Relaxed structures: ScVO3

Films of ScVO3 with (001) faces were cut to different thicknesses. Each has the bulk's composition, and bare surfaces. Indices refer to the conventional cell of the ordered crystal (Pnma). The in-plane lattice was held at the bulk's, and all atoms relaxed.

ScVO3 (Pnma), spin-polarized, relaxed in r2SCAN+rVV10:
{"group": "Pnma", "cell": {"a": 5.455, "b": 7.37, "c": 5.024}, "sites": [["O", "4c", 0.0649, 0.75, 0.1418], ["O", "8d", 0.1828, 0.5697, 0.6841], ["Sc", "4c", 0.0729, 0.25, 0.4761], ["V", "4a", 0, 0, 0]]}

The (001) surface of ScVO3 (Pnma), 5.0 Å film, spin-polarized, relaxed in r2SCAN:
20
Lattice="5.4588 0 0 0 7.4076 0 0 0 17.3213" pbc="T T F"
O 1.825 0.355 6.676
O 1.825 3.349 6.676
O 0.272 5.556 6.791
V 0.145 3.747 7.337
V 0.145 7.364 7.337
Sc 2.815 1.852 7.508
Sc 2.272 5.556 7.681
O 4.944 1.852 7.784
O 3.797 4.243 8.293
O 3.797 6.868 8.293
O 1.068 4.243 9.028
O 1.068 6.868 9.028
O 2.214 1.852 9.537
Sc 5.001 5.556 9.641
Sc 0.085 1.852 9.814
V 2.874 3.747 9.985
V 2.874 7.364 9.985
O 3.001 5.556 10.531
O 4.554 0.355 10.646
O 4.554 3.349 10.646

The (001) surface of ScVO3 (Pnma), 5.0 Å film, spin-polarized, relaxed in PBEsol:
20
Lattice="5.3899 0 0 0 7.398 0 0 0 17.3213" pbc="T T F"
O 1.824 0.292 6.703
O 1.824 3.407 6.703
O 0.246 5.549 6.8
V 0.129 3.772 7.429
V 0.129 7.325 7.429
Sc 2.747 1.85 7.502
Sc 2.249 5.549 7.559
O 4.889 1.85 7.763
O 3.76 4.255 8.299
O 3.76 6.842 8.299
O 1.065 4.255 9.022
O 1.065 6.842 9.022
O 2.195 1.85 9.559
Sc 0.052 1.85 9.82
Sc 4.944 5.549 9.762
V 2.824 3.772 9.892
V 2.824 7.325 9.892
O 2.941 5.549 10.522
O 4.519 0.292 10.618
O 4.519 3.407 10.618

The (001) surface of ScVO3 (Pnma), 5.0 Å film, spin-polarized, relaxed in r2SCAN+rVV10:
20
Lattice="5.4541 0 0 0 7.3728 0 0 0 17.3213" pbc="T T F"
O 1.829 0.343 6.678
O 1.829 3.343 6.678
O 0.259 5.53 6.784
V 0.142 3.73 7.337
V 0.142 7.33 7.337
Sc 2.818 1.843 7.509
Sc 2.272 5.53 7.669
O 4.942 1.843 7.788
O 3.792 4.221 8.296
O 3.792 6.839 8.296
O 1.065 4.221 9.026
O 1.065 6.839 9.026
O 2.215 1.843 9.534
Sc 4.999 5.53 9.652
Sc 0.091 1.843 9.812
V 2.869 3.73 9.984
V 2.869 7.33 9.984
O 2.986 5.53 10.537
O 4.556 0.343 10.643
O 4.556 3.343 10.643

The (001) surface of ScVO3 (Pnma), 7.5 Å film, spin-polarized, relaxed in r2SCAN:
30
Lattice="5.4588 0 0 0 7.4076 0 0 0 19.8143" pbc="T T F"
O 1.826 0.215 6.583
O 1.826 3.489 6.583
O 0.183 5.556 6.927
O 4.846 1.852 7.084
Sc 2.799 1.852 7.237
V 0.111 0.056 7.305
V 0.111 3.647 7.305
Sc 2.224 5.556 7.503
O 3.778 4.202 8.304
O 3.778 6.91 8.304
O 1.04 4.224 8.99
O 1.04 6.887 8.99
O 2.248 1.852 9.175
Sc 4.949 5.556 9.413
V 2.729 0 9.907
V 2.729 3.704 9.907
Sc 0.51 1.852 10.402
O 3.211 5.556 10.639
O 4.419 0.521 10.824
O 4.419 3.183 10.824
O 1.681 0.498 11.51
O 1.681 3.206 11.51
Sc 3.235 1.852 12.311
V 5.348 3.76 12.51
V 5.348 7.351 12.51
Sc 2.66 5.556 12.578
O 0.613 5.556 12.73
O 5.276 1.852 12.887
O 3.633 3.919 13.232
O 3.633 7.193 13.232

The (001) surface of ScVO3 (Pnma), 7.5 Å film, spin-polarized, relaxed in PBEsol:
30
Lattice="5.3899 0 0 0 7.398 0 0 0 19.8143" pbc="T T F"
O 1.855 0.189 6.604
O 1.855 3.51 6.604
O 0.206 5.549 6.907
O 4.85 1.85 7.133
Sc 2.785 1.85 7.237
V 0.131 0.027 7.375
V 0.131 3.672 7.375
Sc 2.252 5.549 7.438
O 3.757 4.204 8.316
O 3.757 6.893 8.316
O 1.026 4.202 9.004
O 1.026 6.895 9.004
O 2.276 1.85 9.201
Sc 4.886 5.549 9.459
V 2.695 0 9.907
V 2.695 3.699 9.907
Sc 0.504 1.85 10.355
O 3.114 5.549 10.614
O 4.364 0.503 10.81
O 4.364 3.196 10.81
O 1.633 0.505 11.498
O 1.633 3.194 11.498
Sc 3.138 1.85 12.376
V 5.258 3.726 12.439
V 5.258 7.371 12.439
Sc 2.605 5.549 12.577
O 0.54 5.549 12.681
O 5.184 1.85 12.908
O 3.535 3.888 13.21
O 3.535 7.209 13.21

The (001) surface of ScVO3 (Pnma), 7.5 Å film, spin-polarized, relaxed in r2SCAN+rVV10:
30
Lattice="5.4541 0 0 0 7.3728 0 0 0 19.8143" pbc="T T F"
O 1.833 0.205 6.591
O 1.833 3.482 6.591
O 0.181 5.53 6.931
O 4.847 1.843 7.077
Sc 2.804 1.843 7.239
V 0.111 0.055 7.314
V 0.111 3.631 7.314
Sc 2.231 5.53 7.496
O 3.778 4.179 8.307
O 3.778 6.88 8.307
O 1.035 4.199 8.998
O 1.035 6.861 8.998
O 2.254 1.843 9.174
Sc 4.946 5.53 9.431
V 2.727 0 9.907
V 2.727 3.686 9.907
Sc 0.508 1.843 10.383
O 3.2 5.53 10.64
O 4.419 0.512 10.816
O 4.419 3.174 10.816
O 1.676 0.493 11.507
O 1.676 3.193 11.507
Sc 3.223 1.843 12.318
V 5.343 3.742 12.5
V 5.343 7.317 12.5
Sc 2.65 5.53 12.576
O 0.607 5.53 12.738
O 5.273 1.843 12.884
O 3.621 3.891 13.224
O 3.621 7.168 13.224

The (001) surface of ScVO3 (Pnma), 10.0 Å film, spin-polarized, relaxed in r2SCAN:
40
Lattice="5.4588 0 0 0 7.4076 0 0 0 22.3072" pbc="T T F"
O 1.936 0.191 6.597
O 1.936 3.512 6.597
O 0.269 5.556 6.907
Sc 2.869 1.852 7.239
O 5.011 1.852 7.435
V 0.139 3.741 7.351
Sc 2.382 5.556 7.373
V 0.139 7.37 7.351
O 3.788 4.246 8.338
O 3.788 6.865 8.338
O 0.904 4.091 9.075
O 0.904 7.02 9.075
O 2.352 1.852 9.178
Sc 5.019 5.556 9.724
V 2.713 3.725 9.877
V 2.713 7.386 9.877
Sc 0.425 1.852 10.116
O 3.046 5.556 10.614
O 4.399 0.562 10.847
O 4.399 3.141 10.847
O 1.669 0.562 11.46
O 1.669 3.141 11.46
O 0.316 5.556 11.694
Sc 3.154 1.852 12.191
V 5.442 3.725 12.43
V 5.442 7.386 12.43
Sc 2.289 5.556 12.583
O 5.081 1.852 13.129
O 3.633 4.091 13.232
O 3.633 7.02 13.232
O 1.058 4.246 13.969
O 1.058 6.865 13.969
O 2.282 1.852 14.873
Sc 5.111 5.556 14.934
V 2.869 3.741 14.956
V 2.869 7.37 14.956
Sc 0.14 1.852 15.068
O 2.998 5.556 15.4
O 4.665 0.191 15.71
O 4.665 3.512 15.71

The (001) surface of ScVO3 (Pnma), 10.0 Å film, spin-polarized, relaxed in PBEsol:
40
Lattice="5.3899 0 0 0 7.398 0 0 0 22.3072" pbc="T T F"
O 1.902 0.192 6.637
O 1.902 3.507 6.637
O 0.253 5.549 6.889
Sc 2.845 1.85 7.267
V 0.145 3.741 7.401
Sc 2.346 5.549 7.394
V 0.145 7.356 7.401
O 4.971 1.85 7.459
O 3.765 4.237 8.36
O 3.765 6.861 8.36
O 0.935 4.122 9.084
O 0.935 6.975 9.084
O 2.316 1.85 9.193
Sc 4.92 5.549 9.736
V 2.671 3.711 9.887
V 2.671 7.386 9.887
Sc 0.41 1.85 10.119
O 2.992 5.549 10.616
O 4.31 0.557 10.836
O 4.31 3.142 10.836
O 1.615 0.557 11.471
O 1.615 3.142 11.471
O 0.297 5.549 11.691
Sc 3.105 1.85 12.188
V 5.365 3.711 12.42
V 5.365 7.386 12.42
Sc 2.225 5.549 12.571
O 5.011 1.85 13.114
O 3.63 4.122 13.223
O 3.63 6.975 13.223
O 1.07 4.237 13.947
O 1.07 6.861 13.947
O 2.276 1.85 14.848
V 2.84 3.741 14.906
Sc 5.041 5.549 14.913
V 2.84 7.356 14.906
Sc 0.15 1.85 15.04
O 2.948 5.549 15.418
O 4.597 0.192 15.67
O 4.597 3.507 15.67

The (001) surface of ScVO3 (Pnma), 10.0 Å film, spin-polarized, relaxed in r2SCAN+rVV10:
40
Lattice="5.4541 0 0 0 7.3728 0 0 0 22.3072" pbc="T T F"
O 1.937 0.192 6.61
O 1.937 3.495 6.61
O 0.263 5.53 6.908
Sc 2.878 1.843 7.258
V 0.141 3.725 7.363
Sc 2.38 5.53 7.389
V 0.141 7.335 7.363
O 5.021 1.843 7.497
O 3.785 4.221 8.346
O 3.785 6.838 8.346
O 0.904 4.075 9.085
O 0.904 6.985 9.085
O 2.349 1.843 9.186
Sc 5.008 5.53 9.732
V 2.709 3.705 9.887
V 2.709 7.355 9.887
Sc 0.408 1.843 10.087
O 3.042 5.53 10.617
O 4.393 0.556 10.844
O 4.393 3.13 10.844
O 1.666 0.556 11.463
O 1.666 3.13 11.463
O 0.315 5.53 11.69
Sc 3.135 1.843 12.22
V 5.436 3.705 12.42
V 5.436 7.355 12.42
Sc 2.281 5.53 12.575
O 5.076 1.843 13.121
O 3.632 4.075 13.223
O 3.632 6.985 13.223
O 1.058 4.221 13.961
O 1.058 6.838 13.961
O 2.294 1.843 14.811
V 2.868 3.725 14.944
Sc 5.107 5.53 14.918
V 2.868 7.335 14.944
Sc 0.151 1.843 15.049
O 2.99 5.53 15.399
O 4.664 0.192 15.697
O 4.664 3.495 15.697
